Relaxed structures: Ti4HfCN4

A uniaxial stress strained Ti4HfCN4 along [11-20]. Positive strain is tensile. The atoms and the rest of the lattice relaxed, so that the only stress is the imposed one.

Ti4HfCN4 (R3m), -2% uniaxial strain along [11-20], relaxed in PBE (Quantum ESPRESSO):
{"group": "Cm", "cell": {"a": 5.342, "b": 3.011, "c": 12.641, "beta": 97.96}, "sites": [["C", "2a", 0.0044, 0.5, 0.5096], ["Hf", "2a", 0.2998, 0.5, 0.4005], ["N", "2a", 0.0954, 0, 0.2887], ["N", "2a", 0.1977, 0.5, 0.0947], ["N", "2a", 0.2999, 0, 0.9004], ["N", "2a", 0.4029, 0.5, 0.7081], ["Ti", "2a", 0.1013, 0.5, 0.8034], ["Ti", "2a", 0.2037, 0, 0.6066], ["Ti", "2a", 0.3964, 0, 0.1899], ["Ti", "2a", 0.4987, 0.5, 0.9982]]}

Ti4HfCN4 (R3m), -1% uniaxial strain along [11-20], relaxed in PBE (Quantum ESPRESSO):
{"group": "Cm", "cell": {"a": 5.332, "b": 3.041, "c": 12.609, "beta": 98.04}, "sites": [["C", "2a", 0.0037, 0.5, 0.5094], ["Hf", "2a", 0.3, 0.5, 0.4005], ["N", "2a", 0.0958, 0, 0.2888], ["N", "2a", 0.1979, 0.5, 0.0947], ["N", "2a", 0.3, 0, 0.9004], ["N", "2a", 0.4028, 0.5, 0.7081], ["Ti", "2a", 0.1012, 0.5, 0.8034], ["Ti", "2a", 0.203, 0, 0.6067], ["Ti", "2a", 0.3965, 0, 0.1897], ["Ti", "2a", 0.499, 0.5, 0.9982]]}

Ti4HfCN4 (R3m), +1% uniaxial strain along [11-20], relaxed in PBE (Quantum ESPRESSO):
{"group": "Cm", "cell": {"a": 5.311, "b": 3.103, "c": 12.546, "beta": 98.16}, "sites": [["C", "2a", 0.0025, 0.5, 0.5091], ["Hf", "2a", 0.3004, 0.5, 0.4005], ["N", "2a", 0.0968, 0, 0.289], ["N", "2a", 0.1985, 0.5, 0.0947], ["N", "2a", 0.3002, 0, 0.9004], ["N", "2a", 0.4026, 0.5, 0.7082], ["Ti", "2a", 0.101, 0.5, 0.8033], ["Ti", "2a", 0.2016, 0, 0.6069], ["Ti", "2a", 0.3965, 0, 0.1894], ["Ti", "2a", 0.4999, 0.5, 0.9984]]}

Ti4HfCN4 (R3m), +2% uniaxial strain along [11-20], relaxed in PBE (Quantum ESPRESSO):
{"group": "Cm", "cell": {"a": 5.3, "b": 3.133, "c": 12.516, "beta": 98.21}, "sites": [["C", "2a", 0.4982, 0, 0.491], ["Hf", "2a", 0.1993, 0, 0.5994], ["N", "2a", 0.0975, 0, 0.2917], ["N", "2a", 0.1996, 0.5, 0.0996], ["N", "2a", 0.3013, 0, 0.9053], ["N", "2a", 0.4027, 0.5, 0.7109], ["Ti", "2a", 0.1036, 0.5, 0.8108], ["Ti", "2a", 0.299, 0.5, 0.393], ["Ti", "2a", 0.3991, 0, 0.1967], ["Ti", "2a", 0.4997, 0.5, 0.0015]]}

Ti4HfCN4 (R3m), +2% uniaxial strain along [11-20], other dimensions held, relaxed in PBE (Quantum ESPRESSO):
{"group": "Cm", "cell": {"a": 5.321, "b": 3.133, "c": 12.577, "beta": 98.11}, "sites": [["C", "2a", 0.4981, 0, 0.4911], ["Hf", "2a", 0.1993, 0, 0.5994], ["N", "2a", 0.0975, 0, 0.2917], ["N", "2a", 0.1997, 0.5, 0.0996], ["N", "2a", 0.3012, 0, 0.9052], ["N", "2a", 0.4027, 0.5, 0.7107], ["Ti", "2a", 0.1035, 0.5, 0.8108], ["Ti", "2a", 0.2991, 0.5, 0.3932], ["Ti", "2a", 0.3991, 0, 0.1968], ["Ti", "2a", 0.4997, 0.5, 0.0014]]}
